Magnetic moments of Rb2MgFeF6 (R-3m)

The starting structure is that of Cs4CaMg3F12 (R-3m), with the Mg on one of its sites replaced by Fe, Ca replaced by Mg, and Cs replaced by Rb.

VASP relaxed the atoms and the lattice in PBE+U, with PBE PAW potentials (F, Mg, Fe_pv, Rb_sv), a 520 eV cutoff, Gaussian smearing of 0.05 eV, U = 5.3 eV on Fe d and 4×4×4 k-points along the computed cell's own vectors. r2SCAN was run once at that geometry, with no U, from the same starting spins. The spins are collinear and spin–orbit coupling is left out, so no moment has an orbital part. An atom's moment is the part within a sphere round it, so the atoms' moments needn't add up to the cell's. In a test, such moments on V to Ni lay typically 0.2 to 0.4 μB from measured ordered moments. In a test, a search of spin orders like the one below ended with antiparallel spins for three in four known antiferromagnets, and with parallel ones for seven in eight ferromagnets.

Computing times, on virtual CPUs of a shared Intel Xeon server
Method | k-points | Work | Runs | Total CPU time
PBE+U (VASP) | 4×4×4 | 1 cell of 20 atoms, relaxed | 4 | 90 min
r2SCAN (VASP) | 4×4×4 | 1 cell of 20 atoms, fixed geometry | 1 | 85 min
A total includes any relaxation, mostly from another method's geometry, and further runs for band edges, spin states, other properties or references, whose cells and meshes can differ.

The PBE+U formation energy is against the pure elements, each relaxed by the same method but with no U on Fe. It includes the fitted corrections of Wang et al. (2021) that the Materials Project uses: −0.462 eV for each F and −2.256 eV for each Fe. In a test on known compounds, such values lay typically 0.05 eV per atom from measured enthalpies, and over 0.18 in one case of ten. It doesn't show whether the crystal is stable against other compounds.

The crystal is trigonal (R-3m). Its 20-atom cell in fractional coordinates:
a, b, c = 6.07, 6.07, 10.395 Å; α, β, γ = 106.98°, 106.98°, 60°
F 0.1994 0.1994 0.1171
F 0.7184 0.1994 0.1171
F 0.1994 0.7184 0.1171
F 0.2816 0.8006 0.8829
F 0.8006 0.8006 0.8829
F 0.8006 0.2816 0.8829
F 0.1601 0.6052 0.3706
F 0.6052 0.1601 0.3706
F 0.6052 0.6052 0.3706
F 0.3948 0.3948 0.6294
F 0.3948 0.8399 0.6294
F 0.8399 0.3948 0.6294
Mg 0.5 0.5 0.5
Mg 0 0 0
Fe 0.4065 0.4065 0.2194
Fe 0.5935 0.5935 0.7806
Rb 0.1301 0.1301 0.3903
Rb 0.8699 0.8699 0.6097
Rb 0.716 0.716 0.148
Rb 0.284 0.284 0.852

Spin moments in μB, in the same order of atoms:
PBE+U: 0.02 0.02 0.02 0.02 0.02 0.02 0.02 0.02 0.02 0.02 0.02 0.02 0.00 0.00 3.78 3.78 0.00 0.00 0.00 0.00
r2SCAN: 0.04 0.04 0.04 0.04 0.04 0.04 0.03 0.03 0.03 0.03 0.03 0.03 0.00 0.01 3.69 3.69 0.00 0.00 0.00 0.00

Property | Method and value
Net spin moment of the 20-atom cell | PBE+U gives 8.00 μB, r2SCAN gives 8.00 μB
Formation energy | PBE+U gives −3.151 eV/atom
Volume | PBE+U gives 15.61 Å³ per atom

In PBE+U the state given has parallel spins, and a gap at the computed k-points. Its spins started with sizes of 5 μB on Fe. The crystal was first relaxed from a start with parallel spins, and one other pattern of signs was then tried at that geometry. The first state is the one given. The other had antiparallel spins that cancel, and lay within 1 meV per atom of Fe of it, above or below. So small a difference leaves the true order open. The relaxation kept the symmetry of the atoms and their starting spins. Any distortions of under 0.02 Å were then averaged out.